Relaxed structures: In2AsSb

In In2AsSb, one In atom in 16 (site 2 of 4) was replaced by Ga, Ge or Cd. All runs used one cell of 32 atoms, in which the atoms and the lattice relaxed.

In2AsSb (P1), relaxed in r2SCAN:
32
Lattice="6.0754 -2.2378 7.6518 7.4265 6.7045 -0.0035 -8.7819 2.2366 7.6566" pbc="T T T"
Sb 0.671 2.236 1.41
In 3.469 2.234 1.802
Sb 4.075 4.47 3.396
In -0.584 2.234 3.947
In 6.843 4.468 3.944
As 0.002 -0.001 5.31
As 7.429 2.233 5.307
As 0.001 4.47 5.31
In 2.609 -0.002 5.827
In -4.82 2.235 5.829
In 2.608 4.469 5.826
As 3.348 2.234 7.116
As -4.081 4.471 7.118
As 10.776 4.468 7.113
As 3.347 6.705 7.116
In 5.978 2.233 7.538
In -1.451 4.471 7.541
In 5.977 6.704 7.538
Sb -0.683 2.236 9.064
Sb 6.745 4.469 9.062
Sb -0.684 6.706 9.064
In 2.116 2.233 9.456
In 9.543 4.467 9.453
In 2.115 6.704 9.456
Sb 2.723 -0.002 11.051
Sb -4.706 2.235 11.053
Sb 2.722 4.469 11.05
In -1.938 2.234 11.601
In 5.49 4.467 11.598
As -1.351 -0.001 12.964
In 1.254 4.468 13.48
In 4.624 6.704 15.192

In2AsSb (P1), relaxed in PBEsol:
32
Lattice="6.0458 -2.2269 7.6148 7.3895 6.6681 -0.0039 -8.7407 2.2267 7.621" pbc="T T T"
Sb 0.669 2.225 1.405
In 3.454 2.221 1.793
Sb 4.052 4.446 3.381
In -0.583 2.223 3.926
In 6.808 4.443 3.923
As -0.001 -0.001 5.284
As 7.39 2.22 5.28
As -0.003 4.447 5.284
In 2.594 -0.002 5.799
In -4.799 2.225 5.802
In 2.592 4.445 5.798
As 3.333 2.222 7.081
As -4.061 4.449 7.084
As 10.724 4.443 7.077
As 3.331 6.669 7.08
In 5.949 2.221 7.503
In -1.444 4.448 7.506
In 5.947 6.668 7.502
Sb -0.678 2.225 9.023
Sb 6.713 4.445 9.02
Sb -0.68 6.672 9.023
In 2.106 2.221 9.411
In 9.498 4.442 9.407
In 2.104 6.669 9.41
Sb 2.707 -0.002 11
Sb -4.687 2.225 11.003
Sb 2.705 4.446 10.999
In -1.931 2.223 11.544
In 5.46 4.443 11.541
As -1.348 -0.001 12.902
In 1.245 4.445 13.416
In 4.6 6.668 15.12

In2AsSb (P1), relaxed in revPBE0:
32
Lattice="6.0738 -2.2514 7.6448 7.4277 6.7485 -0.0049 -8.7846 2.251 7.6537" pbc="T T T"
Sb 0.668 2.25 1.402
In 3.469 2.249 1.813
Sb 4.072 4.499 3.384
In -0.588 2.249 3.941
In 6.841 4.498 3.937
As -0.001 0 5.299
As 7.427 2.248 5.294
As -0.002 4.5 5.298
In 2.613 0 5.823
In -4.817 2.251 5.827
In 2.612 4.499 5.823
As 3.344 2.25 7.11
As -4.085 4.501 7.115
As 10.773 4.498 7.106
As 3.343 6.75 7.11
In 5.984 2.248 7.544
In -1.446 4.499 7.549
In 5.983 6.748 7.544
Sb 6.741 4.498 9.047
Sb -0.688 2.25 9.051
Sb -0.689 6.75 9.051
In 2.113 2.248 9.463
In 9.542 4.497 9.458
In 2.112 6.748 9.462
Sb 2.718 -0.001 11.034
Sb -4.712 2.25 11.038
Sb 2.717 4.499 11.034
In -1.943 2.249 11.591
In 5.485 4.498 11.586
As -1.356 0 12.948
In 1.257 4.499 13.472
In 4.627 6.748 15.193

In2AsSb (P1), relaxed in HSE06:
32
Lattice="6.05 -2.2403 7.6146 7.398 6.717 -0.0039 -8.7484 2.2405 7.6222" pbc="T T T"
Sb 0.666 2.239 1.397
In 3.455 2.238 1.805
Sb 4.057 4.478 3.373
In -0.584 2.239 3.926
In 6.815 4.478 3.922
As 0 0 5.278
As 7.398 2.238 5.274
As -0.001 4.479 5.278
In 2.602 0 5.8
In -4.797 2.24 5.804
In 2.601 4.479 5.8
As 3.331 2.24 7.081
As -4.068 4.48 7.085
As 10.73 4.478 7.078
As 3.331 6.718 7.081
In 5.959 2.238 7.513
In -1.441 4.478 7.517
In 5.958 6.717 7.513
Sb -0.684 2.239 9.015
Sb 6.715 4.478 9.011
Sb -0.684 6.718 9.015
In 2.106 2.238 9.424
In 9.505 4.477 9.42
In 2.105 6.717 9.424
Sb 2.708 -0.001 10.991
Sb -4.691 2.24 10.995
Sb 2.708 4.478 10.991
In -1.933 2.239 11.545
In 5.466 4.478 11.541
As -1.35 0 12.896
In 1.252 4.479 13.418
In 4.609 6.717 15.131

Ga substituting for In (site 2 of 4) in In2AsSb (P1), 1 in 16, relaxed in r2SCAN:
32
Lattice="6.0549 -2.2288 7.6174 7.3986 6.6783 -0.0009 -8.7458 2.2272 7.6167" pbc="T T T"
Sb 0.675 2.221 1.402
In 3.465 2.222 1.8
Sb 4.054 4.457 3.405
In -0.607 2.247 3.912
In 6.819 4.447 3.935
As -0.005 0.016 5.27
As 7.386 2.218 5.303
As 0.01 4.457 5.285
In 2.592 0.021 5.827
In -4.798 2.234 5.757
In 2.604 4.45 5.846
As -4.044 4.436 7.085
As 10.728 4.434 7.061
As 3.36 6.709 7.082
As 3.269 2.228 7.212
In -1.412 0.024 7.517
In 5.921 2.221 7.527
In -1.416 4.432 7.518
Sb -0.54 2.228 9.043
Sb 6.723 4.452 9.019
Sb -0.681 6.683 9.021
Ga 2.11 2.225 9.41
In 9.514 4.462 9.412
In 2.11 6.668 9.414
Sb 2.687 0.101 10.91
Sb 2.676 4.349 10.915
Sb -4.668 2.221 11.016
In -1.895 2.224 11.53
In 5.438 4.434 11.528
As -1.354 -0.016 12.886
In 1.257 4.421 13.389
In 4.602 6.676 15.11

Ga substituting for In (site 2 of 4) in In2AsSb (P1), 1 in 16, relaxed in PBEsol:
32
Lattice="6.0262 -2.2176 7.5812 7.3631 6.6432 -0.001 -8.7061 2.2179 7.5826" pbc="T T T"
Sb 0.673 2.209 1.397
In 3.449 2.21 1.792
Sb 4.034 4.433 3.391
In -0.606 2.235 3.894
In 6.786 4.423 3.914
As -0.008 0.016 5.244
As 7.349 2.206 5.278
As 0.007 4.435 5.26
In -4.778 2.222 5.73
In 2.578 0.021 5.799
In 2.59 4.428 5.819
As 10.676 4.411 7.027
As 3.344 6.675 7.049
As -4.026 4.414 7.052
As 3.255 2.217 7.175
In -1.405 0.025 7.484
In 5.893 2.21 7.493
In -1.411 4.409 7.485
Sb -0.537 2.218 9.002
Sb 6.693 4.429 8.979
Sb -0.678 6.65 8.98
Ga 2.101 2.215 9.365
In 9.471 4.437 9.369
In 2.099 6.636 9.371
Sb 2.672 0.1 10.862
Sb 2.659 4.329 10.867
Sb -4.649 2.212 10.968
In -1.888 2.215 11.475
In 5.409 4.412 11.473
As -1.351 -0.014 12.826
In 1.248 4.4 13.327
In 4.577 6.644 15.042

Ga substituting for In (site 2 of 4) in In2AsSb (P1), 1 in 16, relaxed in revPBE0:
32
Lattice="6.0579 -2.2402 7.6138 7.4039 6.7204 0.0001 -8.7505 2.2407 7.6141" pbc="T T T"
Sb 0.673 2.234 1.393
In 3.465 2.237 1.812
Sb 4.055 4.487 3.394
In -0.605 2.26 3.908
In 6.82 4.477 3.931
As -0.006 0.016 5.261
As 7.39 2.235 5.291
As 0.008 4.484 5.275
In 2.597 0.021 5.824
In -4.797 2.248 5.76
In 2.609 4.479 5.842
As -4.049 4.466 7.083
As 10.734 4.466 7.061
As 3.359 6.748 7.08
As 3.274 2.243 7.203
In -1.408 0.023 7.525
In 5.935 2.237 7.536
In -1.41 4.462 7.527
Sb -0.55 2.242 9.031
Sb 6.724 4.482 9.008
Sb -0.684 6.724 9.011
Ga 2.11 2.241 9.42
In 9.517 4.496 9.42
In 2.109 6.708 9.423
Sb 2.689 0.099 10.905
Sb 2.68 4.382 10.909
Sb -4.674 2.233 11.003
In -1.901 2.24 11.524
In 5.444 4.465 11.521
As -1.355 -0.013 12.874
In 1.261 4.454 13.387
In 4.612 6.72 15.118

Ga substituting for In (site 2 of 4) in In2AsSb (P1), 1 in 16, relaxed in HSE06:
32
Lattice="6.0351 -2.2291 7.5856 7.3763 6.6887 0.0004 -8.7171 2.2296 7.5855" pbc="T T T"
Sb 0.671 2.223 1.389
In 3.453 2.227 1.804
Sb 4.041 4.465 3.384
In -0.602 2.249 3.894
In 6.796 4.456 3.917
As -0.006 0.016 5.243
As 7.363 2.224 5.274
As 0.009 4.463 5.257
In -4.779 2.237 5.737
In 2.587 0.022 5.803
In 2.599 4.458 5.821
As 10.693 4.445 7.034
As -4.033 4.444 7.056
As 3.347 6.716 7.053
As 3.261 2.232 7.177
In -1.404 0.023 7.496
In 5.911 2.227 7.506
In -1.406 4.44 7.497
Sb -0.546 2.231 8.998
Sb 6.7 4.46 8.975
Sb -0.681 6.692 8.978
Ga 2.103 2.231 9.383
In 9.482 4.474 9.384
In 2.102 6.677 9.386
Sb 2.68 0.099 10.865
Sb 2.67 4.361 10.869
Sb -4.655 2.223 10.964
In -1.892 2.229 11.481
In 5.424 4.444 11.479
As -1.35 -0.013 12.827
In 1.257 4.433 13.337
In 4.594 6.689 15.06

Ge substituting for In (site 2 of 4) in In2AsSb (P1), 1 in 16, relaxed in r2SCAN (doubtful: the k-mesh, or the interpolation on it, may be too coarse):
32
Lattice="6.0448 -2.2147 7.624 7.419 6.6913 -0.0107 -8.7887 2.2412 7.6774" pbc="T T T"
Sb 0.678 2.22 1.401
In 3.475 2.234 1.813
Sb 4.054 4.483 3.412
In -0.594 2.277 3.916
In 6.824 4.473 3.936
As -0.031 0.037 5.278
As 7.385 2.241 5.303
As -0.005 4.471 5.32
In 2.575 0.018 5.812
In -4.841 2.265 5.821
In 2.597 4.485 5.854
As 10.735 4.458 7.06
As 3.351 6.735 7.106
As 3.267 2.233 7.207
As -4.068 4.454 7.153
In 5.932 2.239 7.54
In 5.987 6.716 7.52
In -1.428 4.468 7.56
Sb 6.706 4.474 9.037
Sb -0.61 2.235 9.1
Sb -0.715 6.71 9.08
Ge 2.079 2.252 9.444
In 9.502 4.497 9.406
In 2.085 6.693 9.436
Sb 2.66 0.108 10.97
Sb 2.653 4.384 10.99
Sb -4.704 2.226 11.068
In -1.935 2.25 11.619
In 5.443 4.46 11.56
As -1.404 -0.002 12.947
In 1.207 4.448 13.472
In 4.571 6.714 15.17

Ge substituting for In (site 2 of 4) in In2AsSb (P1), 1 in 16, relaxed in PBEsol (doubtful: the k-mesh, or the interpolation on it, may be too coarse):
32
Lattice="6.0167 -2.1981 7.5849 7.3873 6.6565 -0.0084 -8.7516 2.2325 7.6434" pbc="T T T"
Sb 0.679 2.205 1.396
In 3.462 2.226 1.804
Sb 4.035 4.459 3.404
In -0.592 2.271 3.894
In 6.793 4.453 3.916
As -0.035 0.041 5.249
As 7.348 2.233 5.28
As -0.007 4.45 5.297
In 2.559 0.024 5.785
In -4.823 2.258 5.79
In 2.584 4.469 5.833
As 10.688 4.436 7.021
As -4.047 4.431 7.121
As 3.341 6.708 7.074
As 3.25 2.226 7.177
In 5.902 2.231 7.508
In -1.42 4.449 7.528
In 5.965 6.686 7.486
Sb 6.678 4.454 8.997
Sb -0.712 6.68 9.042
Sb -0.605 2.227 9.06
Ge 2.068 2.245 9.402
In 9.461 4.474 9.357
In 2.075 6.67 9.392
Sb 2.646 0.107 10.915
Sb 2.638 4.371 10.937
Sb -4.686 2.222 11.023
In 5.415 4.443 11.502
In -1.927 2.246 11.564
As -1.404 0.003 12.884
In 1.196 4.428 13.406
In 4.547 6.688 15.098

Ge substituting for In (site 2 of 4) in In2AsSb (P1), 1 in 16, relaxed in HSE06 (doubtful: differences from other cells or methods may come from unequal k-meshes, smearings or other settings):
32
Lattice="6.0626 -2.2299 7.6259 7.4095 6.7057 0.0049 -8.755 2.2388 7.6269" pbc="T T T"
Sb 0.679 2.226 1.399
In 3.471 2.234 1.816
Sb 4.06 4.482 3.401
In -0.588 2.266 3.914
In 6.822 4.474 3.944
As -0.005 0.021 5.268
As 7.397 2.24 5.305
As 0.011 4.473 5.294
In 2.599 0.006 5.82
In -4.81 2.259 5.788
In 2.612 4.486 5.844
As -4.044 4.458 7.105
As 10.752 4.459 7.074
As 3.365 6.738 7.087
As 3.29 2.236 7.192
In 5.952 2.235 7.548
In -1.411 4.474 7.534
In 5.997 6.719 7.52
Sb 6.728 4.478 9.031
Sb -0.68 6.716 9.041
Sb -0.59 2.238 9.053
Ge 2.1 2.242 9.427
In 9.52 4.487 9.417
In 2.112 6.704 9.419
Sb 2.696 0.089 10.939
Sb 2.688 4.391 10.947
Sb -4.668 2.228 11.017
In 5.465 4.456 11.55
In -1.905 2.244 11.576
As -1.355 -0.008 12.902
In 1.254 4.445 13.433
In 4.619 6.712 15.145

Cd substituting for In (site 2 of 4) in In2AsSb (P1), 1 in 16, relaxed in r2SCAN (doubtful: the k-mesh, or the interpolation on it, may be too coarse):
32
Lattice="6.0662 -2.2209 7.6752 7.4182 6.6886 0.0045 -8.7412 2.2062 7.6542" pbc="T T T"
Sb 0.66 2.239 1.427
In 3.458 2.229 1.805
Sb 4.078 4.464 3.391
In -0.601 2.212 3.973
In 6.842 4.462 3.96
As 0.017 -0.01 5.334
As 7.438 2.232 5.314
As 0.015 4.449 5.318
In 2.628 0.022 5.842
In -4.776 2.196 5.829
In 2.626 4.422 5.829
As 3.363 2.227 7.123
As -4.065 4.445 7.117
As 3.344 6.652 7.134
As 10.763 4.481 7.155
In 5.971 2.235 7.534
In -1.44 4.416 7.556
In 5.968 6.692 7.571
Sb -0.633 2.212 9.074
Sb 6.745 4.453 9.092
Sb -0.654 6.66 9.071
Cd 2.139 2.222 9.437
In 9.54 4.499 9.504
In 2.142 6.635 9.489
Sb 2.721 0.044 11.078
Sb -4.677 2.202 11.051
Sb 2.737 4.404 11.07
In -1.905 2.217 11.586
In 5.482 4.465 11.636
As -1.319 0.003 12.986
In 1.305 4.465 13.493
In 4.652 6.681 15.223

Cd substituting for In (site 2 of 4) in In2AsSb (P1), 1 in 16, relaxed in PBEsol (doubtful: the k-mesh, or the interpolation on it, may be too coarse):
32
Lattice="6.0388 -2.2082 7.6611 7.3821 6.6689 0.0119 -8.6773 2.1847 7.6184" pbc="T T T"
Sb 0.658 2.229 1.424
In 3.444 2.224 1.805
Sb 4.063 4.45 3.383
In -0.589 2.202 3.962
In 6.815 4.449 3.957
As 0.023 -0.011 5.314
As 7.402 2.229 5.306
As 0.025 4.431 5.295
In 2.623 0.022 5.83
In -4.735 2.177 5.804
In 2.624 4.404 5.812
As 3.348 2.219 7.112
As -4.028 4.417 7.085
As 10.713 4.47 7.144
As 3.342 6.624 7.112
In 5.949 2.229 7.523
In -1.414 4.391 7.529
In 5.952 6.668 7.555
Sb -0.608 2.197 9.047
Sb -0.631 6.626 9.04
Sb 6.721 4.438 9.073
Cd 2.141 2.212 9.412
In 9.503 4.488 9.489
In 2.151 6.607 9.463
Sb 2.715 0.053 11.04
Sb -4.631 2.184 11.009
Sb 2.736 4.375 11.03
In -1.872 2.201 11.552
In 5.469 4.451 11.608
As -1.295 -0.002 12.943
In 1.322 4.442 13.454
In 4.654 6.651 15.185

Cd substituting for In (site 2 of 4) in In2AsSb (P1), 1 in 16, relaxed in HSE06 (doubtful: differences from other cells or methods may come from unequal k-meshes, smearings or other settings):
32
Lattice="6.0727 -2.2175 7.6773 7.4204 6.6553 0.0024 -8.7667 2.2182 7.6736" pbc="T T T"
Sb 0.66 2.233 1.433
In 3.454 2.219 1.801
Sb 4.074 4.449 3.399
In -0.607 2.208 3.974
In 6.84 4.441 3.957
As 0.011 -0.006 5.344
As 7.443 2.217 5.315
As 0.005 4.435 5.333
In 2.627 0.023 5.84
In -4.798 2.204 5.842
In 2.619 4.408 5.833
As 3.367 2.219 7.131
As -4.083 4.442 7.14
As 3.337 6.631 7.149
As 10.771 4.457 7.161
In 5.975 2.225 7.53
In -1.456 4.408 7.568
In 5.962 6.669 7.576
Sb -0.648 2.213 9.098
Sb 6.742 4.435 9.105
Sb -0.673 6.646 9.094
Cd 2.127 2.218 9.438
In 9.535 4.48 9.499
In 2.12 6.615 9.496
Sb 2.717 0.043 11.102
Sb -4.702 2.208 11.075
Sb 2.728 4.394 11.096
In -1.931 2.22 11.599
In 5.475 4.445 11.644
As -1.336 0.012 13.005
In 1.285 4.459 13.51
In 4.638 6.663 15.239
